Relaxed structures: RuCo5Cu

Shear strain was applied to RuCo5Cu between [0001] and [1-100]. The strain is the decrease of the right angle between them, in hundredths of a radian. Indices refer to the conventional cell of the ordered crystal (P-6m2). Only the atoms relaxed in the strained cells.

RuCo5Cu (P-6m2), +1.2% shear strain between [0001] and [1-100], spin-polarized, relaxed in PBE (VASP):
{"group": "Cm", "cell": {"a": 4.427, "b": 2.556, "c": 28.545, "beta": 90.69}, "sites": [["Co", "2a", 0.1614, 0.5, 0.2159], ["Co", "2a", 0.163, 0.5, 0.3536], ["Co", "2a", 0.1657, 0.5, 0.9316], ["Co", "2a", 0.1668, 0.5, 0.5], ["Co", "2a", 0.1679, 0.5, 0.0684], ["Co", "2a", 0.1706, 0.5, 0.6464], ["Co", "2a", 0.1721, 0.5, 0.7841], ["Co", "2a", 0.3293, 0, 0.2837], ["Co", "2a", 0.3333, 0, 0], ["Co", "2a", 0.3373, 0, 0.7163], ["Cu", "2a", 0.3309, 0, 0.1421], ["Cu", "2a", 0.335, 0, 0.8579], ["Ru", "2a", 0.3316, 0, 0.4269], ["Ru", "2a", 0.3352, 0, 0.5731]]}

RuCo5Cu (P-6m2), +2.4% shear strain between [0001] and [1-100], spin-polarized, relaxed in PBE (VASP):
{"group": "Cm", "cell": {"a": 4.427, "b": 2.556, "c": 28.546, "beta": 91.38}, "sites": [["Co", "2a", 0.1557, 0.5, 0.2159], ["Co", "2a", 0.1592, 0.5, 0.3536], ["Co", "2a", 0.1647, 0.5, 0.9316], ["Co", "2a", 0.1672, 0.5, 0.5], ["Co", "2a", 0.1693, 0.5, 0.0684], ["Co", "2a", 0.1752, 0.5, 0.6464], ["Co", "2a", 0.1782, 0.5, 0.7841], ["Co", "2a", 0.3246, 0, 0.2837], ["Co", "2a", 0.3331, 0, 0], ["Co", "2a", 0.3417, 0, 0.7163], ["Cu", "2a", 0.3275, 0, 0.1421], ["Cu", "2a", 0.336, 0, 0.858], ["Ru", "2a", 0.33, 0, 0.4269], ["Ru", "2a", 0.3374, 0, 0.5731]]}

RuCo5Cu (P-6m2), +3.6% shear strain between [0001] and [1-100], spin-polarized, relaxed in PBE (VASP):
{"group": "Cm", "cell": {"a": 4.428, "b": 2.556, "c": 28.549, "beta": 92.06}, "sites": [["Co", "2a", 0.1492, 0.5, 0.2159], ["Co", "2a", 0.1552, 0.5, 0.3536], ["Co", "2a", 0.164, 0.5, 0.9316], ["Co", "2a", 0.1681, 0.5, 0.5], ["Co", "2a", 0.171, 0.5, 0.0683], ["Co", "2a", 0.1806, 0.5, 0.6464], ["Co", "2a", 0.1855, 0.5, 0.784], ["Co", "2a", 0.3193, 0, 0.2837], ["Co", "2a", 0.3329, 0, 0], ["Co", "2a", 0.347, 0, 0.7163], ["Cu", "2a", 0.3221, 0, 0.1421], ["Cu", "2a", 0.3365, 0, 0.858], ["Ru", "2a", 0.3283, 0, 0.4269], ["Ru", "2a", 0.3404, 0, 0.5731]]}
